Relaxed structures: CoNi3Al4

In CoNi3Al4, one Co atom in 4 was replaced by Cu, Ga or Pt. All runs used one cell of 32 atoms, in which the atoms and the lattice relaxed.

CoNi3Al4 (C2/m), spin-polarized, relaxed in PBEsol:
{"group": "C2/m", "cell": {"a": 5.688, "b": 11.498, "c": 2.844, "beta": 90.03}, "sites": [["Al", "8j", 0.2477, 0.1241, 0.5], ["Co", "2a", 0, 0, 0], ["Ni", "2b", 0, 0.5, 0], ["Ni", "4g", 0, 0.2502, 0]]}

CoNi3Al4 (C2/m), spin-polarized, relaxed in r2SCAN (doubtful):
{"group": "C2/m", "cell": {"a": 5.713, "b": 11.293, "c": 2.906, "beta": 90.02}, "sites": [["Al", "8j", 0.2472, 0.1245, 0.5], ["Co", "2a", 0, 0, 0], ["Ni", "2b", 0, 0.5, 0], ["Ni", "4g", 0, 0.2521, 0]]}

Cu substituting for Co in CoNi3Al4 (C2/m), 1 in 4, spin-polarized, relaxed in PBEsol:
{"group": "C2/m", "cell": {"a": 8.092, "b": 11.447, "c": 8.09, "beta": 90.35}, "sites": [["Al", "8j", 0.0007, 0.3761, 0.2514], ["Al", "8j", 0.0021, 0.1255, 0.747], ["Al", "8j", 0.2475, 0.3747, 0.0015], ["Al", "8j", 0.2491, 0.3759, 0.4986], ["Co", "2d", 0, 0.5, 0.5], ["Co", "4i", 0.2475, 0.5, 0.2514], ["Cu", "2a", 0, 0, 0], ["Ni", "2b", 0, 0.5, 0], ["Ni", "2c", 0, 0, 0.5], ["Ni", "4g", 0, 0.2498, 0], ["Ni", "4h", 0, 0.2519, 0.5], ["Ni", "4i", 0.2487, 0.5, 0.7482], ["Ni", "8j", 0.249, 0.2495, 0.2494]]}

Cu substituting for Co in CoNi3Al4 (C2/m), 1 in 4, spin-polarized, relaxed in r2SCAN (doubtful):
{"group": "C2/m", "cell": {"a": 8.125, "b": 11.419, "c": 8.131, "beta": 90.09}, "sites": [["Al", "8j", 0.0007, 0.1266, 0.253], ["Al", "8j", 0.0018, 0.376, 0.2514], ["Al", "8j", 0.2472, 0.3739, 0.9998], ["Al", "8j", 0.2487, 0.3756, 0.4988], ["Co", "2d", 0, 0.5, 0.5], ["Co", "4i", 0.2466, 0, 0.7524], ["Cu", "2a", 0, 0, 0], ["Ni", "2b", 0, 0.5, 0], ["Ni", "2c", 0, 0, 0.5], ["Ni", "4g", 0, 0.2506, 0], ["Ni", "4h", 0, 0.2511, 0.5], ["Ni", "4i", 0.2473, 0.5, 0.7478], ["Ni", "8j", 0.2493, 0.2505, 0.7508]]}

Ga substituting for Co in CoNi3Al4 (C2/m), 1 in 4, spin-polarized, relaxed in PBEsol:
{"group": "C2/m", "cell": {"a": 8.125, "b": 11.465, "c": 8.138, "beta": 90.27}, "sites": [["Al", "8j", 0.0003, 0.3766, 0.2514], ["Al", "8j", 0.0029, 0.1285, 0.7391], ["Al", "8j", 0.2386, 0.3717, 0.002], ["Al", "8j", 0.2488, 0.3764, 0.4989], ["Co", "2d", 0, 0.5, 0.5], ["Co", "4i", 0.2479, 0.5, 0.2504], ["Ga", "2a", 0, 0, 0], ["Ni", "2b", 0, 0.5, 0], ["Ni", "2c", 0, 0, 0.5], ["Ni", "4g", 0, 0.242, 0], ["Ni", "4h", 0, 0.2554, 0.5], ["Ni", "4i", 0.2489, 0, 0.2492], ["Ni", "8j", 0.2484, 0.2493, 0.2494]]}

Ga substituting for Co in CoNi3Al4 (C2/m), 1 in 4, spin-polarized, relaxed in r2SCAN (doubtful):
{"group": "C2/m", "cell": {"a": 8.142, "b": 11.508, "c": 8.145, "beta": 90.07}, "sites": [["Al", "8j", 0.0023, 0.1299, 0.739], ["Al", "8j", 0.0024, 0.3767, 0.7486], ["Al", "8j", 0.2385, 0.3707, 0.0014], ["Al", "8j", 0.2485, 0.3762, 0.5015], ["Co", "2d", 0, 0.5, 0.5], ["Co", "4i", 0.2436, 0, 0.2441], ["Ga", "2a", 0, 0, 0], ["Ni", "2b", 0, 0.5, 0], ["Ni", "2c", 0, 0, 0.5], ["Ni", "4g", 0, 0.2432, 0], ["Ni", "4h", 0, 0.255, 0.5], ["Ni", "4i", 0.248, 0.5, 0.251], ["Ni", "8j", 0.2481, 0.2495, 0.2495]]}

Pt substituting for Co in CoNi3Al4 (C2/m), 1 in 4, spin-polarized, relaxed in PBEsol:
{"group": "C2/m", "cell": {"a": 8.094, "b": 11.558, "c": 8.091, "beta": 90.0}, "sites": [["Al", "8j", 0.0009, 0.1282, 0.7423], ["Al", "8j", 0.0013, 0.3766, 0.251], ["Al", "8j", 0.2423, 0.372, 0.001], ["Al", "8j", 0.249, 0.3764, 0.4988], ["Co", "2d", 0, 0.5, 0.5], ["Co", "4i", 0.2487, 0, 0.7509], ["Ni", "2b", 0, 0.5, 0], ["Ni", "2c", 0, 0, 0.5], ["Ni", "4g", 0, 0.2466, 0], ["Ni", "4h", 0, 0.2543, 0.5], ["Ni", "4i", 0.2495, 0.5, 0.7495], ["Ni", "8j", 0.2498, 0.2502, 0.7489], ["Pt", "2a", 0, 0, 0]]}

Pt substituting for Co in CoNi3Al4 (C2/m), 1 in 4, spin-polarized, relaxed in r2SCAN (doubtful):
{"group": "C2/m", "cell": {"a": 8.141, "b": 11.492, "c": 8.146, "beta": 90.62}, "sites": [["Al", "8j", 0.001, 0.1282, 0.7429], ["Al", "8j", 0.001, 0.376, 0.2506], ["Al", "8j", 0.2426, 0.3719, 0.0009], ["Al", "8j", 0.2492, 0.376, 0.499], ["Co", "2d", 0, 0.5, 0.5], ["Co", "4i", 0.2485, 0, 0.7515], ["Ni", "2b", 0, 0.5, 0], ["Ni", "2c", 0, 0, 0.5], ["Ni", "4g", 0, 0.2476, 0], ["Ni", "4h", 0, 0.2529, 0.5], ["Ni", "4i", 0.2493, 0.5, 0.75], ["Ni", "8j", 0.2496, 0.2492, 0.2511], ["Pt", "2a", 0, 0, 0]]}
